Relaxed structures: TiMo2SiC4

In TiMo2SiC4, every Mo atom was replaced by V, Cr or Ta. Each began in the structure of TiMo2SiC4, and the atoms and the lattice relaxed within its symmetry.

TiMo2SiC4 (P3m1), relaxed in BEEF-vdW (VASP):
{"group": "P3m1", "cell": {"a": 3.326, "c": 10.4}, "sites": [["C", "1a", 0, 0, 0.741], ["C", "1b", "1/3", "2/3", 0.0064], ["C", "1b", "1/3", "2/3", 0.5028], ["C", "1c", "2/3", "1/3", 0.2319], ["Mo", "1b", "1/3", "2/3", 0.2057], ["Mo", "1c", "2/3", "1/3", 0.4269], ["Si", "1b", "1/3", "2/3", 0.6923], ["Ti", "1a", 0, 0, 0.9449]]}

TiMo2SiC4 (P3m1), relaxed in HSEsol (our DFT code):
{"group": "P3m1", "cell": {"a": 3.309, "c": 10.029}, "sites": [["C", "1a", 0, 0, 0.7412], ["C", "1b", "1/3", "2/3", 0.0078], ["C", "1b", "1/3", "2/3", 0.4956], ["C", "1c", "2/3", "1/3", 0.2247], ["Mo", "1b", "1/3", "2/3", 0.2153], ["Mo", "1c", "2/3", "1/3", 0.4261], ["Si", "1b", "1/3", "2/3", 0.6927], ["Ti", "1a", 0, 0, 0.9486]]}

TiMo2SiC4 (P3m1), relaxed in HSE06 (our DFT code):
{"group": "P3m1", "cell": {"a": 3.322, "c": 10.109}, "sites": [["C", "1a", 0, 0, 0.7408], ["C", "1b", "1/3", "2/3", 0.008], ["C", "1b", "1/3", "2/3", 0.4959], ["C", "1c", "2/3", "1/3", 0.2254], ["Mo", "1b", "1/3", "2/3", 0.2155], ["Mo", "1c", "2/3", "1/3", 0.4262], ["Si", "1b", "1/3", "2/3", 0.6919], ["Ti", "1a", 0, 0, 0.9481]]}

TiV2SiC4 (P3m1), relaxed in PBEsol (our DFT code):
{"group": "P3m1", "cell": {"a": 3.171, "c": 10.428}, "sites": [["C", "1a", 0, 0, 0.7387], ["C", "1b", "1/3", "2/3", 0.0102], ["C", "1b", "1/3", "2/3", 0.5002], ["C", "1c", "2/3", "1/3", 0.2502], ["Si", "1b", "1/3", "2/3", 0.6875], ["Ti", "1a", 0, 0, 0.9395], ["V", "1b", "1/3", "2/3", 0.1943], ["V", "1c", "2/3", "1/3", 0.4315]]}

TiV2SiC4 (P3m1), relaxed in BEEF-vdW (VASP):
{"group": "P3m1", "cell": {"a": 3.198, "c": 10.581}, "sites": [["C", "1a", 0, 0, 0.7382], ["C", "1b", "1/3", "2/3", 0.0089], ["C", "1b", "1/3", "2/3", 0.5024], ["C", "1c", "2/3", "1/3", 0.2513], ["Si", "1b", "1/3", "2/3", 0.6873], ["Ti", "1a", 0, 0, 0.9386], ["V", "1b", "1/3", "2/3", 0.193], ["V", "1c", "2/3", "1/3", 0.4323]]}

TiV2SiC4 (P3m1), relaxed in HSE06 (our DFT code):
{"group": "P3m1", "cell": {"a": 3.165, "c": 10.469}, "sites": [["C", "1a", 0, 0, 0.7392], ["C", "1b", "1/3", "2/3", 0.0091], ["C", "1b", "1/3", "2/3", 0.5014], ["C", "1c", "2/3", "1/3", 0.2515], ["Si", "1b", "1/3", "2/3", 0.6876], ["Ti", "1a", 0, 0, 0.9397], ["V", "1b", "1/3", "2/3", 0.1919], ["V", "1c", "2/3", "1/3", 0.4316]]}

TiCr2SiC4 (P3m1), relaxed in PBEsol (our DFT code):
{"group": "P3m1", "cell": {"a": 3.201, "c": 9.657}, "sites": [["C", "1a", 0, 0, 0.7357], ["C", "1b", "1/3", "2/3", 0.0256], ["C", "1b", "1/3", "2/3", 0.4767], ["C", "1c", "2/3", "1/3", 0.2321], ["Cr", "1b", "1/3", "2/3", 0.2256], ["Cr", "1c", "2/3", "1/3", 0.4231], ["Si", "1b", "1/3", "2/3", 0.6811], ["Ti", "1a", 0, 0, 0.9521]]}

TiCr2SiC4 (P3m1), relaxed in BEEF-vdW (VASP):
{"group": "P3m1", "cell": {"a": 3.225, "c": 9.848}, "sites": [["C", "1a", 0, 0, 0.7355], ["C", "1b", "1/3", "2/3", 0.0238], ["C", "1b", "1/3", "2/3", 0.4806], ["C", "1c", "2/3", "1/3", 0.2336], ["Cr", "1b", "1/3", "2/3", 0.2234], ["Cr", "1c", "2/3", "1/3", 0.4231], ["Si", "1b", "1/3", "2/3", 0.6814], ["Ti", "1a", 0, 0, 0.9506]]}

TiCr2SiC4 (P3m1), relaxed in HSE06 (our DFT code):
{"group": "P3m1", "cell": {"a": 3.196, "c": 9.667}, "sites": [["C", "1a", 0, 0, 0.735], ["C", "1b", "1/3", "2/3", 0.0258], ["C", "1b", "1/3", "2/3", 0.4748], ["C", "1c", "2/3", "1/3", 0.2332], ["Cr", "1b", "1/3", "2/3", 0.2286], ["Cr", "1c", "2/3", "1/3", 0.4217], ["Si", "1b", "1/3", "2/3", 0.6803], ["Ti", "1a", 0, 0, 0.9525]]}

TiTa2SiC4 (P3m1), relaxed in r2SCAN (our DFT code):
{"group": "P3m1", "cell": {"a": 3.282, "c": 11.023}, "sites": [["C", "1a", 0, 0, 0.7411], ["C", "1b", "1/3", "2/3", 0.5178], ["C", "1b", "1/3", "2/3", 0.9914], ["C", "1c", "2/3", "1/3", 0.2541], ["Si", "1b", "1/3", "2/3", 0.6953], ["Ta", "1b", "1/3", "2/3", 0.179], ["Ta", "1c", "2/3", "1/3", 0.4396], ["Ti", "1a", 0, 0, 0.9338]]}

TiTa2SiC4 (P3m1), relaxed in PBEsol (our DFT code):
{"group": "P3m1", "cell": {"a": 3.265, "c": 10.983}, "sites": [["C", "1a", 0, 0, 0.7417], ["C", "1b", "1/3", "2/3", 0.5183], ["C", "1b", "1/3", "2/3", 0.9909], ["C", "1c", "2/3", "1/3", 0.2532], ["Si", "1b", "1/3", "2/3", 0.6967], ["Ta", "1b", "1/3", "2/3", 0.1786], ["Ta", "1c", "2/3", "1/3", 0.4391], ["Ti", "1a", 0, 0, 0.9336]]}

TiTa2SiC4 (P3m1), relaxed in BEEF-vdW (VASP):
{"group": "P3m1", "cell": {"a": 3.291, "c": 11.104}, "sites": [["C", "1a", 0, 0, 0.7413], ["C", "1b", "1/3", "2/3", 0.5188], ["C", "1b", "1/3", "2/3", 0.9912], ["C", "1c", "2/3", "1/3", 0.2537], ["Si", "1b", "1/3", "2/3", 0.6956], ["Ta", "1b", "1/3", "2/3", 0.1786], ["Ta", "1c", "2/3", "1/3", 0.4391], ["Ti", "1a", 0, 0, 0.9336]]}

TiTa2SiC4 (P3m1), relaxed in HSEsol (our DFT code):
{"group": "P3m1", "cell": {"a": 3.259, "c": 10.919}, "sites": [["C", "1a", 0, 0, 0.7419], ["C", "1b", "1/3", "2/3", 0.518], ["C", "1b", "1/3", "2/3", 0.9898], ["C", "1c", "2/3", "1/3", 0.2537], ["Si", "1b", "1/3", "2/3", 0.6967], ["Ta", "1b", "1/3", "2/3", 0.1784], ["Ta", "1c", "2/3", "1/3", 0.4393], ["Ti", "1a", 0, 0, 0.9341]]}

TiTa2SiC4 (P3m1), relaxed in HSE06 (our DFT code):
{"group": "P3m1", "cell": {"a": 3.276, "c": 10.977}, "sites": [["C", "1a", 0, 0, 0.7417], ["C", "1b", "1/3", "2/3", 0.5179], ["C", "1b", "1/3", "2/3", 0.9901], ["C", "1c", "2/3", "1/3", 0.2539], ["Si", "1b", "1/3", "2/3", 0.6962], ["Ta", "1b", "1/3", "2/3", 0.1786], ["Ta", "1c", "2/3", "1/3", 0.4394], ["Ti", "1a", 0, 0, 0.9342]]}

TiV2SiC4 (P3m1), held on the lattice of TiMo2SiC4, relaxed in r2SCAN (our DFT code):
{"group": "P3m1", "cell": {"a": 3.312, "c": 10.347}, "sites": [["C", "1a", 0, 0, 0.7388], ["C", "1b", "1/3", "2/3", 0.0094], ["C", "1b", "1/3", "2/3", 0.4956], ["C", "1c", "2/3", "1/3", 0.2489], ["Si", "1b", "1/3", "2/3", 0.6861], ["Ti", "1a", 0, 0, 0.944], ["V", "1b", "1/3", "2/3", 0.1971], ["V", "1c", "2/3", "1/3", 0.432]]}

TiV2SiC4 (P3m1), held on the lattice of TiMo2SiC4, relaxed in PBEsol (our DFT code):
{"group": "P3m1", "cell": {"a": 3.307, "c": 10.22}, "sites": [["C", "1a", 0, 0, 0.7391], ["C", "1b", "1/3", "2/3", 0.0105], ["C", "1b", "1/3", "2/3", 0.4927], ["C", "1c", "2/3", "1/3", 0.2469], ["Si", "1b", "1/3", "2/3", 0.6865], ["Ti", "1a", 0, 0, 0.9453], ["V", "1b", "1/3", "2/3", 0.1997], ["V", "1c", "2/3", "1/3", 0.4312]]}

TiV2SiC4 (P3m1), held on the lattice of TiMo2SiC4, relaxed in BEEF-vdW (VASP):
{"group": "P3m1", "cell": {"a": 3.326, "c": 10.399}, "sites": [["C", "1a", 0, 0, 0.739], ["C", "1b", "1/3", "2/3", 0.0088], ["C", "1b", "1/3", "2/3", 0.4963], ["C", "1c", "2/3", "1/3", 0.2485], ["Si", "1b", "1/3", "2/3", 0.6864], ["Ti", "1a", 0, 0, 0.9438], ["V", "1b", "1/3", "2/3", 0.1972], ["V", "1c", "2/3", "1/3", 0.4319]]}

TiV2SiC4 (P3m1), held on the lattice of TiMo2SiC4, relaxed in HSE06 (our DFT code):
{"group": "P3m1", "cell": {"a": 3.319, "c": 10.134}, "sites": [["C", "1a", 0, 0, 0.7397], ["C", "1b", "1/3", "2/3", 0.0091], ["C", "1b", "1/3", "2/3", 0.4929], ["C", "1c", "2/3", "1/3", 0.2478], ["Si", "1b", "1/3", "2/3", 0.687], ["Ti", "1a", 0, 0, 0.9467], ["V", "1b", "1/3", "2/3", 0.1975], ["V", "1c", "2/3", "1/3", 0.4314]]}
